Tetragonal Mg6CuGa from first principles

Mg6CuGa was built from Mg6AuGa (I4/mmm) by replacing Au by Cu.

How was it computed?
Structure relaxed by r2SCAN in our DFT code. Relaxed separately: PBEsol (our DFT code), the machine-learned potential SevenNet-0 and OFR2 (VASP).

Computing times, on virtual CPUs of a shared AMD EPYC server
Method | k-points | One run
r2SCAN (our DFT code) | 8×8×8 | 56 s on 1 CPU
r2SCAN (GPAW) | 8×8×8 | not given
PBEsol (our DFT code) | 8×8×8 | 39 s on 1 CPU
LAK (VASP) | 8×8×8 | not given
OFR2 (VASP) | 8×8×8 | not given
HSE06 (our DFT code) | 7×7×7 | 94 s on 8 CPUs
HSEsol (our DFT code) | 7×7×7 | 89 s on 8 CPUs
SevenNet-0 | n/a | under 1 s on 1 CPU
One run is the wall time to compute the 8-atom cell from scratch, at fixed geometry with those k-points, plus any analysis of its bands, orbitals and charges, which differs between methods.

The cell's proportions changed by 33% as it relaxed. OFR2 is an orbital-free form of r2SCAN, made for metals, which takes the density's Laplacian in place of the kinetic energy density. The density of states is a broadened average over interpolated bands, and can be 20% or more from the value at the Fermi level itself.

Where are the atoms?
The crystal is tetragonal (I4/mmm). Its primitive cell in extended XYZ format, in Å:
8
Lattice="0 -4.4735 0 -4.4735 0 0 2.2367 -2.2367 -7.8597" pbc="T T T"
Mg -2.237 -2.237 -3.946
Mg 0 -4.473 -3.914
Mg -2.237 -4.473 -6.192
Mg 0 -2.237 -1.667
Mg 0 -2.237 -6.192
Mg -2.237 -4.473 -1.667
Ga -2.237 -2.237 0
Cu 0 0 0

What is known of its stability?
At 0 K, PBEsol finds an imaginary vibration in a supercell of 216 atoms, which may only come from too few k-points.

What does the calculation predict?
Property | Method and value
Formation energy (eV/atom) | r2SCAN gives −0.034, PBEsol gives −0.034, SevenNet-0 gives −0.046, OFR2 gives −0.028
Volume per atom (Å³) | r2SCAN gives 19.66, PBEsol gives 19.57, SevenNet-0 gives 20.01, OFR2 gives 19.15
Bulk modulus (GPa) | PBEsol gives 46, SevenNet-0 gives 47
Density of states at E_F (states/eV per atom) | r2SCAN gives 0.32, PBEsol gives 0.35, OFR2 gives 0.34
Highest phonon at Γ (cm⁻¹) | PBEsol gives 259, SevenNet-0 gives 216

It has no band gap in r2SCAN. It has none in HSE06 or HSEsol either. r2SCAN+D4 in our DFT code has no result, as its dispersion term jumps near this geometry.